Relaxed structures: Ag2CdPbS3Te

In Ag2CdPbS3Te, every Ag atom was replaced by Cu or Au. Each began in the structure of Ag2CdPbS3Te, and the atoms and the lattice relaxed within its symmetry.

Ag2CdPbS3Te (Cm), relaxed in PBEsol:
{"group": "Cm", "cell": {"a": 8.52, "b": 8.292, "c": 7.322, "beta": 125.05}, "sites": [["Ag", "4b", 0.4969, 0.2807, 0.9993], ["Cd", "2a", 0.0137, 0.5, 0.544], ["Pb", "2a", 0.0257, 0, 0.527], ["S", "2a", 0.1501, 0, 0.2794], ["S", "4b", 0.1432, 0.2493, 0.7881], ["Te", "2a", 0.1165, 0.5, 0.2425]]}

Ag2CdPbS3Te (Cm), relaxed in r2SCAN:
{"group": "Cm", "cell": {"a": 8.584, "b": 8.341, "c": 7.433, "beta": 124.67}, "sites": [["Ag", "4b", 0.4968, 0.2831, 0.9992], ["Cd", "2a", 0.0144, 0.5, 0.5443], ["Pb", "2a", 0.0236, 0, 0.5258], ["S", "2a", 0.1518, 0, 0.2891], ["S", "4b", 0.1408, 0.2457, 0.7816], ["Te", "2a", 0.1213, 0.5, 0.2468]]}

Ag2CdPbS3Te (Cm), relaxed in HSE06:
{"group": "Cm", "cell": {"a": 8.583, "b": 8.349, "c": 7.471, "beta": 124.63}, "sites": [["Ag", "4b", 0.0015, 0.221, 0.0008], ["Cd", "2a", 0.0101, 0.5, 0.5436], ["Pb", "2a", 0.0215, 0, 0.5255], ["S", "2a", 0.148, 0, 0.2924], ["S", "4b", 0.1399, 0.2431, 0.7755], ["Te", "2a", 0.124, 0.5, 0.2535]]}

Ag2CdPbS3Te (Cm), relaxed in HISS:
{"group": "Cm", "cell": {"a": 8.527, "b": 8.282, "c": 7.458, "beta": 124.47}, "sites": [["Ag", "4b", 0.0022, 0.2202, 0.0008], ["Cd", "2a", 0.0098, 0.5, 0.544], ["Pb", "2a", 0.0205, 0, 0.5251], ["S", "2a", 0.1486, 0, 0.2963], ["S", "4b", 0.1388, 0.2418, 0.7723], ["Te", "2a", 0.1254, 0.5, 0.2559]]}

Cu2CdPbS3Te (Cm), relaxed in r2SCAN:
{"group": "Cm", "cell": {"a": 8.165, "b": 8.224, "c": 7.047, "beta": 125.32}, "sites": [["Cd", "2a", 0.4905, 0, 0.4543], ["Cu", "4b", 0.4995, 0.2749, 0.9967], ["Pb", "2a", 0.467, 0.5, 0.4688], ["S", "2a", 0.3721, 0.5, 0.7662], ["S", "4b", 0.3453, 0.2482, 0.1867], ["Te", "2a", 0.3946, 0, 0.7764]]}

Cu2CdPbS3Te (Cm), relaxed in HSE06:
{"group": "Cm", "cell": {"a": 8.248, "b": 8.221, "c": 7.009, "beta": 125.41}, "sites": [["Cd", "2a", 0.4899, 0, 0.4532], ["Cu", "4b", 0.4983, 0.2762, 0.9967], ["Pb", "2a", 0.4752, 0.5, 0.4726], ["S", "2a", 0.3692, 0.5, 0.749], ["S", "4b", 0.3461, 0.255, 0.1952], ["Te", "2a", 0.3907, 0, 0.7738]]}

Cu2CdPbS3Te (Cm), relaxed in HISS:
{"group": "Cm", "cell": {"a": 8.22, "b": 8.167, "c": 6.975, "beta": 125.42}, "sites": [["Cd", "2a", 0.4903, 0, 0.4529], ["Cu", "4b", 0.4976, 0.2765, 0.9969], ["Pb", "2a", 0.4767, 0.5, 0.4733], ["S", "2a", 0.3685, 0.5, 0.7441], ["S", "4b", 0.347, 0.2567, 0.1987], ["Te", "2a", 0.3888, 0, 0.7709]]}

Au2CdPbS3Te (Cm), relaxed in r2SCAN (doubtful: the cell's symmetry or starting geometry may have kept it from a lower structure):
{"group": "Cm", "cell": {"a": 8.717, "b": 8.622, "c": 7.238, "beta": 126.92}, "sites": [["Au", "4b", 0.4997, 0.2691, 0.005], ["Cd", "2a", 0.4674, 0.5, 0.4604], ["Pb", "2a", 0.0019, 0.5, 0.4622], ["S", "2a", 0.3845, 0.5, 0.7453], ["S", "4b", 0.3464, 0.2582, 0.1997], ["Te", "2a", 0.3726, 0, 0.7552]]}

Au2CdPbS3Te (Cm), relaxed in HSE06 (doubtful: the cell's symmetry or starting geometry may have kept it from a lower structure):
{"group": "Cm", "cell": {"a": 8.626, "b": 8.398, "c": 7.308, "beta": 125.32}, "sites": [["Au", "4b", 0.4938, 0.2697, 0.9931], ["Cd", "2a", 0.0084, 0.5, 0.5438], ["Pb", "2a", 0.0285, 0, 0.5291], ["S", "2a", 0.1438, 0, 0.2768], ["S", "4b", 0.146, 0.2462, 0.7891], ["Te", "2a", 0.1261, 0.5, 0.2534]]}

Au2CdPbS3Te (Cm), relaxed in HISS (doubtful: the cell's symmetry or starting geometry may have kept it from a lower structure):
{"group": "Cm", "cell": {"a": 8.575, "b": 8.319, "c": 7.286, "beta": 125.25}, "sites": [["Au", "4b", 0.4949, 0.2695, 0.9918], ["Cd", "2a", 0.0079, 0.5, 0.5455], ["Pb", "2a", 0.0261, 0, 0.5274], ["S", "2a", 0.1445, 0, 0.2821], ["S", "4b", 0.1455, 0.2441, 0.7861], ["Te", "2a", 0.1271, 0.5, 0.2567]]}

Au2CdPbS3Te (Cm), held on the lattice of Ag2CdPbS3Te, relaxed in PBEsol (doubtful: a control may not isolate what it is meant to, or may not be quite as described):
{"group": "Cm", "cell": {"a": 8.52, "b": 8.292, "c": 7.322, "beta": 125.05}, "sites": [["Au", "4b", 0.4578, 0.323, 0.0359], ["Cd", "2a", 0.0828, 0.5, 0.5535], ["Pb", "2a", 0.0317, 0, 0.5112], ["S", "2a", 0.1998, 0, 0.2844], ["S", "4b", 0.1347, 0.2572, 0.784], ["Te", "2a", 0.0871, 0.5, 0.1787]]}

Au2CdPbS3Te (Cm), held on the lattice of Ag2CdPbS3Te, relaxed in r2SCAN (doubtful: a control may not isolate what it is meant to, or may not be quite as described):
{"group": "Cm", "cell": {"a": 8.585, "b": 8.342, "c": 7.433, "beta": 124.67}, "sites": [["Au", "4b", 0.4573, 0.3254, 0.0422], ["Cd", "2a", 0.0752, 0.5, 0.5389], ["Pb", "2a", 0.0308, 0, 0.5204], ["S", "2a", 0.196, 0, 0.2951], ["S", "4b", 0.141, 0.2605, 0.7771], ["Te", "2a", 0.0876, 0.5, 0.1746]]}

Au2CdPbS3Te (Cm), held on the lattice of Ag2CdPbS3Te, relaxed in HSE06 (doubtful: a control may not isolate what it is meant to, or may not be quite as described):
{"group": "Cm", "cell": {"a": 8.583, "b": 8.348, "c": 7.471, "beta": 124.62}, "sites": [["Au", "4b", 0.4586, 0.3247, 0.0446], ["Cd", "2a", 0.0669, 0.5, 0.5303], ["Pb", "2a", 0.0295, 0, 0.5268], ["S", "2a", 0.1907, 0, 0.3017], ["S", "4b", 0.1454, 0.2616, 0.772], ["Te", "2a", 0.0912, 0.5, 0.1755]]}

Au2CdPbS3Te (Cm), held on the lattice of Ag2CdPbS3Te, relaxed in HISS (doubtful: a control may not isolate what it is meant to, or may not be quite as described):
{"group": "Cm", "cell": {"a": 8.527, "b": 8.282, "c": 7.459, "beta": 124.47}, "sites": [["Au", "4b", 0.4592, 0.3238, 0.0445], ["Cd", "2a", 0.0612, 0.5, 0.5266], ["Pb", "2a", 0.0291, 0, 0.5294], ["S", "2a", 0.1883, 0, 0.3046], ["S", "4b", 0.1466, 0.2609, 0.7692], ["Te", "2a", 0.096, 0.5, 0.1797]]}
